Relaxed structures: TiMoN2

Biaxial strain was applied to TiMoN2 in the (0001) plane. Positive strain is tensile. The atoms and the rest of the lattice relaxed, so that the only stress is the imposed one.

TiMoN2 (P-6), relaxed in PBEsol (VASP):
{"group": "P-6", "cell": {"a": 5.06, "c": 5.53}, "sites": [["Mo", "1d", "1/3", "2/3", 0.5], ["Mo", "2i", "2/3", "1/3", 0.2474], ["N", "6l", 0.0552, 0.3333, 0.2488], ["Ti", "1a", 0, 0, 0], ["Ti", "1b", 0, 0, 0.5], ["Ti", "1c", "1/3", "2/3", 0]]}

TiMoN2 (P-6), +1.5% biaxial strain in the (0001) plane, relaxed in PBEsol (VASP):
{"group": "P-6", "cell": {"a": 5.135, "c": 5.497}, "sites": [["Mo", "1d", "1/3", "2/3", 0.5], ["Mo", "2i", "2/3", "1/3", 0.2475], ["N", "6l", 0.053, 0.3336, 0.2489], ["Ti", "1a", 0, 0, 0], ["Ti", "1b", 0, 0, 0.5], ["Ti", "1c", "1/3", "2/3", 0]]}

TiMoN2 (P-6), +3% biaxial strain in the (0001) plane, relaxed in PBEsol (VASP):
{"group": "P-6", "cell": {"a": 5.211, "c": 5.469}, "sites": [["Mo", "1d", "1/3", "2/3", 0.5], ["Mo", "2i", "2/3", "1/3", 0.2476], ["N", "6l", 0.0509, 0.334, 0.2491], ["Ti", "1a", 0, 0, 0], ["Ti", "1b", 0, 0, 0.5], ["Ti", "1c", "1/3", "2/3", 0]]}

TiMoN2 (P-6), +4.5% biaxial strain in the (0001) plane, relaxed in PBEsol (VASP):
{"group": "P-6", "cell": {"a": 5.287, "c": 5.444}, "sites": [["Mo", "1d", "1/3", "2/3", 0.5], ["Mo", "2i", "2/3", "1/3", 0.2475], ["N", "6l", 0.0489, 0.3344, 0.2493], ["Ti", "1a", 0, 0, 0], ["Ti", "1b", 0, 0, 0.5], ["Ti", "1c", "1/3", "2/3", 0]]}

TiMoN2 (P-6), +4.5% biaxial strain in the (0001) plane, other dimensions held, relaxed in PBEsol (VASP):
{"group": "P-6", "cell": {"a": 5.287, "c": 5.53}, "sites": [["Mo", "1d", "1/3", "2/3", 0.5], ["Mo", "2i", "2/3", "1/3", 0.2471], ["N", "6l", 0.0488, 0.3347, 0.2494], ["Ti", "1a", 0, 0, 0], ["Ti", "1b", 0, 0, 0.5], ["Ti", "1c", "1/3", "2/3", 0]]}
